Relaxed structures: SnO2

Films of SnO2 with (100) faces were cut to different thicknesses. Each has the bulk's composition, and bare surfaces. The in-plane lattice was held at the bulk's, and all atoms relaxed.

SnO2 (I4/m), relaxed in PBE (VASP):
{"group": "I4/m", "cell": {"a": 10.813, "c": 3.233}, "sites": [["O", "8h", 0.0414, 0.3397, 0.5], ["O", "8h", 0.1562, 0.7905, 0], ["Sn", "8h", 0.1505, 0.6661, 0.5]]}

The (100) surface of SnO2 (I4/m), 5.4 Å film, relaxed in PBE (VASP):
12
Lattice="3.2334 0 0 0 10.8129 0 0 0 17.5121" pbc="T T F"
O 1.617 3.481 6.322
Sn 0 3.453 7.546
O 0 5.803 7.523
O 0 8.427 7.678
Sn 1.617 6.973 7.917
O 0 1.577 8.514
O 1.617 3.83 8.998
Sn 0 9.246 9.595
O 1.617 7.793 9.834
Sn 1.617 1.953 9.967
O 1.617 10.417 9.99
O 0 1.925 11.19

The (100) surface of SnO2 (I4/m), 10.8 Å film, relaxed in PBE (VASP):
24
Lattice="3.2334 0 0 0 10.8129 0 0 0 22.9185" pbc="T T F"
O 1.617 3.567 6.22
Sn 0 3.505 7.428
O 0 5.722 7.683
O 0 8.324 7.911
Sn 1.617 6.956 8.056
O 0 1.437 8.171
O 1.617 3.561 8.922
Sn 1.617 1.569 9.488
O 1.617 10.272 9.746
O 1.617 7.573 10.022
Sn 0 8.992 10.006
O 0 1.674 10.873
O 0 9.139 12.045
Sn 0 1.821 12.912
O 1.617 3.24 12.896
O 1.617 0.541 13.173
Sn 1.617 9.244 13.431
O 1.617 7.252 13.996
O 0 9.376 14.748
Sn 1.617 3.857 14.862
O 0 2.489 15.008
O 0 5.091 15.236
Sn 0 7.308 15.491
O 1.617 7.246 16.698

The (100) surface of SnO2 (I4/m), 16.2 Å film, relaxed in PBE (VASP):
36
Lattice="3.2334 0 0 0 10.8129 0 0 0 28.325" pbc="T T F"
O 1.617 3.564 6.272
Sn 0 3.535 7.48
O 0 5.768 7.612
O 0 8.38 7.803
Sn 1.617 7.005 7.96
O 0 1.508 8.279
O 1.617 3.644 8.977
Sn 1.617 1.663 9.601
O 1.617 10.337 9.73
O 1.617 7.635 9.914
Sn 0 9.052 9.892
O 0 1.727 10.983
O 0 9.102 11.945
Sn 0 1.823 13.055
O 1.617 0.465 13.198
O 1.617 3.158 13.154
Sn 1.617 9.216 13.296
O 1.617 7.105 13.693
O 0 9.115 14.632
Sn 0 7.003 15.029
O 0 4.941 15.127
O 0 2.249 15.172
Sn 1.617 3.583 15.27
O 1.617 7.118 16.38
O 1.617 3.679 17.342
Sn 1.617 7.167 18.433
O 0 8.584 18.411
O 0 5.883 18.595
Sn 0 3.744 18.724
O 0 1.762 19.348
O 1.617 3.898 20.046
Sn 0 9.215 20.365
O 1.617 7.839 20.522
O 1.617 10.451 20.713
Sn 1.617 1.871 20.845
O 0 1.842 22.053
